Computed properties of Ta5NbC2N4 (Cm)

The starting structure is that of TaN (P-62m), with 1/3 of the N replaced by C and 1/6 of the Ta replaced by Nb in one ordered arrangement.

How was it computed?
The geometry is from r2SCAN (VASP, 520 eV cutoff) under symmetry constraints. Values from PBE (VASP) and the machine-learned potential PET-OMat-S follow a separate relaxation.

Computing times, on virtual CPUs of a shared server
Method | k-points | One run
r2SCAN (VASP) | 6×6×7 | not given
r2SCAN (GPAW) | 6×6×7 | 16 min on 8 CPUs
PBE (VASP) | 6×6×7 | not given
PET-OMat-S | n/a | under 1 s on 1 CPU
One run is the wall time to compute the 12-atom cell from scratch, at fixed geometry with those k-points, plus any analysis of its bands, orbitals and charges, which differs between methods.

The density of states is a broadened average over interpolated bands, and can be 20% or more from the value at the Fermi level itself. The formation energy's elemental references include diamond-cubic C. The k-mesh alone can make changes of about 3% in the density of states, so its trend here is hardly resolved.

What does the calculation predict?
Property | Method and value
Formation energy (eV/atom) | r2SCAN gives −1.059, PBE gives −0.903, PET-OMat-S gives −0.897
Volume per atom (Å³) | r2SCAN gives 11.67, PBE gives 11.78, PET-OMat-S gives 11.76
Bulk modulus (GPa) | PET-OMat-S gives 292
Density of states within 0.4 eV of E_F (states/eV per atom) | r2SCAN gives 0.21, PBE gives 0.23

It has no band gap in r2SCAN, and the states at the Fermi level are mainly Ta d.

What is known of its stability?
At 0 K, PET-OMat-S finds no imaginary vibration in a supercell of 24 atoms.

Where are the atoms?
The crystal is monoclinic (Cm). Its primitive cell in extended XYZ format, in Å:
12
Lattice="2.6656 2.9237 -4.5621 2.6656 -2.9237 -4.5621 -5.2478 0 -0.0012" pbc="T T T"
C -0.999 0 -1.777
C -0.533 0 -4.567
N -0.952 0 -7.343
N 1.654 0 -6.362
N -3.189 0 -0.01
N 1.62 0 -2.779
Nb 0.096 0 -9.103
Ta 0.025 -1.442 -3.044
Ta 0.059 1.461 -6.084
Ta 2.634 0 -4.556
Ta 0.025 1.442 -3.044
Ta 0.059 -1.461 -6.084